Mg3ZnGe2Si2O12 (P1)

This crystal was built from Mg2GeSiO6 (Cc; itself made from MgGeO3 by substitution) by replacing 25% of the Mg by Zn in an ordered pattern.

Method
We optimised the atoms and lattice with plane-wave r2SCAN in VASP. We then ran the hybrid HSE06@PBE (GPAW) on the result.

Computing times, on virtual CPUs of a shared Intel Xeon server
Method | k-points | One run
r2SCAN (VASP) | 3×3×4 | not given
revTPSS (VASP) | 3×3×4 | not given
HSE06@PBE (GPAW) | 2×2×2 | 4.1 min on 4 CPUs
One run is the wall time to compute the 20-atom cell from scratch, at fixed geometry with those k-points, plus any analysis of its bands, orbitals and charges, which differs between methods.

Structure
The crystal is triclinic (P1). Its primitive cell in POSCAR format:
Mg3ZnGe2Si2O12
1.0
-0.9806 -4.4513 -4.6584
-0.9845 4.4664 -4.6719
5.0766 -0.0023 0.0065
O Zn Mg Si Ge
12 1 3 2 2
Direct
0.5928 0.7064 0.5774
0.2902 0.4322 0.897
0.4335 0.2925 0.3982
0.703 0.5919 0.0756
0.3857 0.8522 0.1378
0.1371 0.6273 0.3856
0.6254 0.1372 0.8877
0.8512 0.3887 0.6345
0.9709 0.7799 0.8671
0.2059 0.0216 0.6361
0.0249 0.2037 0.1427
0.7837 0.9668 0.3592
0.9036 0.0935 0.7494
0.0914 0.9039 0.2498
0.2673 0.7309 0.7591
0.7315 0.2661 0.2598
0.7905 0.6125 0.7854
0.6109 0.7903 0.2844
0.3959 0.205 0.706
0.2047 0.3974 0.2073

Properties
Band gap (eV): r2SCAN gives 3.78, HSE06@PBE gives 5.09
Formation energy (eV/atom): r2SCAN gives −2.584
Volume per atom (Å³): r2SCAN gives 10.56
Harmonic-mean electron mass (m_e): r2SCAN gives 0.415

In r2SCAN the gap is indirect; the valence edge is mainly O p; the conduction edge is mainly O s and Ge s. The force field rigid-ion Morse has no result, as it relaxes the crystal to another structure.

Stability
At 0 K, the machine-learned potential MACE-MPA-0+D3(BJ) finds no imaginary vibration in a supercell of 40 atoms. Its r2SCAN energy of mixing from Mg2GeSiO6 and Zn2GeSiO6 in the Cc structure is +4 meV/atom.